Tetragonal LaLuTi2O6 from first principles

LaLuTi2O6 was derived from LaLuAl2O6 (I-42m; itself made from LaAlO3 by substitution) by replacing Al by Ti.

How was it computed?
We optimised the atoms and lattice with plane-wave r2SCAN in our DFT code, keeping the symmetry. For comparison we relaxed it with the machine-learned potential SevenNet-0.

Computing times, on virtual CPUs of a shared Intel Xeon (Granite Rapids) server
Method | k-points | One run
r2SCAN (our DFT code) | 9×9×9 | 2 min on 2 CPUs
r2SCAN (VASP) | 9×9×9 | not given
r2SCAN (our DFT code, second run) | 9×9×9 | 98 s on 1 CPU
HSE06 (our DFT code) | 5×5×5 | 5.4 min on 2 CPUs
SevenNet-0 | n/a | under 1 s on 1 CPU
One run is the wall time to compute the 10-atom cell from scratch, at fixed geometry with those k-points, plus any analysis of its bands, orbitals and charges, which differs between methods.

A machine-learned potential finds that this structure, once disturbed, distorts and gains at least 82 meV per atom. The density of states is a broadened average over interpolated bands, and can be 20% or more from the value at the Fermi level itself.

Where are the atoms?
The crystal is tetragonal (I-42m). Its primitive cell in extended XYZ format, in Å:
10
Lattice="-2.7168 2.7168 3.9495 2.7168 -2.7168 3.9495 2.7168 2.7168 -3.9495" pbc="T T T"
O 1.732 1.732 1.811
O 0.985 0.985 5.76
O 0.985 -0.985 2.139
O -0.985 0.985 2.139
O 0 2.717 0
O 2.717 0 0
Ti 0 2.717 1.975
Ti 2.717 0 1.975
La 0 0 0
Lu 0 0 3.95

What does the calculation predict?
Formation energy (eV/atom): r2SCAN gives −3.392, SevenNet-0 gives −3.199
Volume per atom (Å³): r2SCAN gives 11.66, SevenNet-0 gives 11.87
Density of states at E_F (states/eV per atom): r2SCAN gives 0.58

It has no band gap in r2SCAN, and the states at the Fermi level are mainly Ti d.

What is known of its stability?
At 0 K, SevenNet-0 finds it unstable, with imaginary vibration at the zone centre (down to 172i cm⁻¹).